Computed properties of CoPd3Si8 (Pmmm)

CoPd3Si8 was built from CoNi3Si8 (Pmmm; itself made from NiSi2 by substitution) by replacing Ni by Pd.

We optimised the atoms and lattice with plane-wave PBEsol in VASP, keeping the symmetry. We then ran r2SCAN+rVV10 (VASP) on the result. For comparison we relaxed it with the machine-learned potential MACE-MPA-0.

Computing times, on virtual CPUs of a shared server
Method | k-points | One run
PBEsol (VASP) | 8×6×4 | 3.7 min on 1 CPU
r2SCAN+rVV10 (VASP) | 8×6×4 | 6.3 min on 6 CPUs
MACE-MPA-0 | n/a | under 1 s on 1 CPU
One run is the wall time to compute the 12-atom cell from scratch, at fixed geometry with those k-points, plus any analysis of its bands, orbitals and charges, which differs between methods.

The density of states is a broadened average over interpolated bands, and can be 20% or more from the value at the Fermi level itself. The properties listed below are for a state with no moment on Co.

Property | Method and value
Formation energy (eV/atom) | PBEsol gives −0.373, MACE-MPA-0 gives −0.247
Volume per atom (Å³) | PBEsol gives 14.86, MACE-MPA-0 gives 15.43
Bulk modulus (GPa) | MACE-MPA-0 gives 139
Density of states within 0.4 eV of E_F (states/eV per atom) | PBEsol gives 0.25, r2SCAN+rVV10 gives 0.21

It has no band gap in PBEsol.

At 0 K, MACE-MPA-0 finds it unstable, with imaginary vibration in a supercell of 48 atoms (down to 45i cm⁻¹).

The crystal is orthorhombic (Pmmm). Its primitive cell in extended XYZ format, in Å:
12
Lattice="3.9023 0 0 0 5.7696 0 0 0 7.9193" pbc="T T T"
Si 1.951 4.27 0
Si 1.951 1.499 0
Si 0 1.362 5.817
Si 0 4.407 5.817
Si 1.951 4.473 3.96
Si 1.951 1.297 3.96
Si 0 1.362 2.102
Si 0 4.407 2.102
Co 0 0 3.96
Pd 0 0 0
Pd 1.951 2.885 5.873
Pd 1.951 2.885 2.046